Relaxed structures: K3BiO4

Films of K3BiO4 were cut with (010), (100) or (110) faces. Each has the bulk's composition, and bare surfaces. The in-plane lattice was held at the bulk's, and all atoms relaxed.

K3BiO4 (P-1), relaxed in PBEsol:
{"group": "P-1", "cell": {"a": 6.433, "b": 6.58, "c": 7.687, "alpha": 100.78, "beta": 97.76, "gamma": 105.8}, "sites": [["Bi", "2i", 0.349, 0.8012, 0.3131], ["K", "2i", 0.1426, 0.2727, 0.4709], ["K", "2i", 0.1676, 0.2795, 0.9829], ["K", "2i", 0.337, 0.7331, 0.8328], ["O", "2i", 0.0574, 0.557, 0.2714], ["O", "2i", 0.2643, 0.975, 0.1397], ["O", "2i", 0.3149, 0.9455, 0.5716], ["O", "2i", 0.4754, 0.3959, 0.7736]]}

The (010) surface of K3BiO4 (P-1), 12.3 Å film, relaxed in PBEsol:
32
Lattice="7.6869 -0.0001 0 -0.8678 6.3741 0 0 0 24.608" pbc="T T F"
O 6.446 0.866 6.666
O 6.799 4.378 7.052
K 4.823 2.587 7.34
K 0.569 2.45 7.57
K 1.507 5.675 7.703
Bi 5.803 5.811 8.053
O 3.86 6.189 8.828
O 0.368 0.35 9.232
O 2.143 3.694 9.27
O 5.455 4.1 9.559
Bi 3.592 4.582 10.393
K 5.762 1.601 10.896
K 0.001 4.671 10.906
K 1.856 1.496 10.995
O 2.958 6.079 11.595
O 3.804 3.213 11.911
O -0.11 2.713 12.697
O -0.132 6.221 13.013
K 1.838 4.43 13.613
K 3.693 1.255 13.702
K 5.618 4.325 13.712
Bi 0.102 1.345 14.215
O 5.925 1.826 15.049
O 1.551 2.232 15.338
O 3.325 5.576 15.376
O 6.652 6.111 15.78
Bi 5.578 0.115 16.555
K 2.186 0.251 16.905
K 3.125 3.476 17.038
K 6.558 3.339 17.268
O 4.582 1.548 17.556
O 4.935 5.06 17.942

The (100) surface of K3BiO4 (P-1), 12.1 Å film, relaxed in PBEsol:
32
Lattice="6.5805 0 0 -1.4382 7.5512 0 0 0 24.442" pbc="T T F"
O 2.347 5.608 6.73
K 4.626 4.446 6.94
K 5.175 0.223 7.339
O -0.546 6.747 7.811
O 0.407 3.644 8.076
K 2.085 1.662 8.214
Bi 1.078 5.634 8.298
O 4.496 2.422 8.796
O 2.386 6.67 9.47
Bi 5.966 3.161 10.004
O 0.117 5.1 10.344
K 4.874 6.998 10.285
O 0.838 1.854 10.551
K 3.33 0.952 11.253
K 2.608 4.713 11.388
O 4.853 3.187 11.732
O 3.791 6.797 12.71
K -0.544 5.271 13.054
K 0.172 1.482 13.189
O 2.665 0.579 13.891
O 1.947 4.885 14.098
K 3.77 2.987 14.157
Bi 2.678 6.824 14.438
O -0.322 3.315 14.972
O 5.587 0.012 15.646
Bi 0.986 4.351 16.144
K 1.417 0.772 16.228
O 1.657 6.341 16.366
O 2.61 3.238 16.631
K 4.908 2.211 17.103
K 4.018 5.539 17.502
O -0.283 4.377 17.712

The (110) surface of K3BiO4 (P-1), 7.6 Å film, relaxed in PBEsol:
32
Lattice="10.3794 0.0001 0 -0.2691 7.6822 0 0 0 20.1643" pbc="T T F"
K 5.663 4.208 6.719
O 6.89 6.425 6.886
K 0.761 7.506 6.919
K 4.574 7.565 7.021
O 2.857 5.341 7.097
O 3.92 2.272 7.211
O 0.656 2.483 7.202
Bi 2.347 3.457 7.655
K 8.602 2.385 8.282
O 9.331 7.387 8.649
Bi 7.48 6.571 8.823
O 7.033 4.525 9.144
O 6.192 0.068 9.398
O 2.328 3.539 9.673
K 4.321 1.727 9.954
K 4.232 5.445 10.024
K 0.411 5.378 10.14
K 0.591 1.414 10.21
O 2.315 7.283 10.491
O 9.099 3.073 10.766
O 7.989 6.298 11.02
Bi 7.543 4.252 11.341
O 5.691 3.436 11.515
K 6.69 0.756 11.882
Bi 2.296 7.366 12.509
O 4.257 0.658 12.962
O 0.992 0.868 12.953
K 0.07 3.257 13.144
O 1.786 5.482 13.068
K 3.882 3.317 13.245
O 8.133 4.398 13.279
K 9.36 6.615 13.446
